Computed properties of Sr4H4BrCl3 (I4mm)

Sr4H4BrCl3 was modelled from SrHBr (P4/nmm) by replacing 75% of the Br by Cl in an ordered pattern.

PBE: plane-wave DFT (VASP), gave the structure
HSE06@PBE: hybrid DFT (GPAW), at the PBE geometry
PET-OMat-S: machine-learned potential, relaxed for itself

Computing times, on virtual CPUs of a shared server
Method | k-points | One run
PBE (VASP) | 5×5×5 | not given
HSE06@PBE (GPAW) | 3×3×3 | 4.1 min on 2 CPUs
PET-OMat-S | n/a | under 1 s on 1 CPU
One run is the wall time to compute the 12-atom cell from scratch, at fixed geometry with those k-points, plus any analysis of its bands, orbitals and charges, which differs between methods.

The HSE06@PBE k-mesh misses a band edge, which was reached by a step of 0.10 eV along the PBE bands. The formation energy's elemental references include the Br2 molecule.

data_Sr4H4BrCl3
_symmetry_space_group_name_H-M 'I4mm'
_symmetry_Int_Tables_number 107
_cell_length_a 5.879
_cell_length_b 5.879
_cell_length_c 14.285
_cell_angle_alpha 90
_cell_angle_beta 90
_cell_angle_gamma 90
loop_
_atom_site_label
_atom_site_fract_x
_atom_site_fract_y
_atom_site_fract_z
H1 0.2487 0.2487 0.2496
Cl1 0 0.5 0.0776
Cl2 0 0 0.9229
Br1 0 0 0.4285
Sr1 0 0 0.1479
Sr2 0 0 0.6536
Sr3 0 0.5 0.3468

Property | PBE | HSE06@PBE | PET-OMat-S
Band gap (eV) | 4.08 | 5.19 | n/a
Formation energy (eV/atom) | −1.536 | n/a | −1.610
Volume per atom (Å³) | 20.57 | n/a | 20.61
Mean static permittivity | 10.1 | n/a | n/a

In PBE the gap is nearly direct in this ordered cell; the valence edge is mainly H s and Sr d; the conduction edge is mainly Sr d. GLLB-SC in the program GPAW has no result, as it didn't converge within the allowed steps.

At 0 K, PBE finds no imaginary vibration at the zone centre. Its PBE energy of mixing from SrHBr and SrHCl in the P4/nmm structure is +5 meV/atom.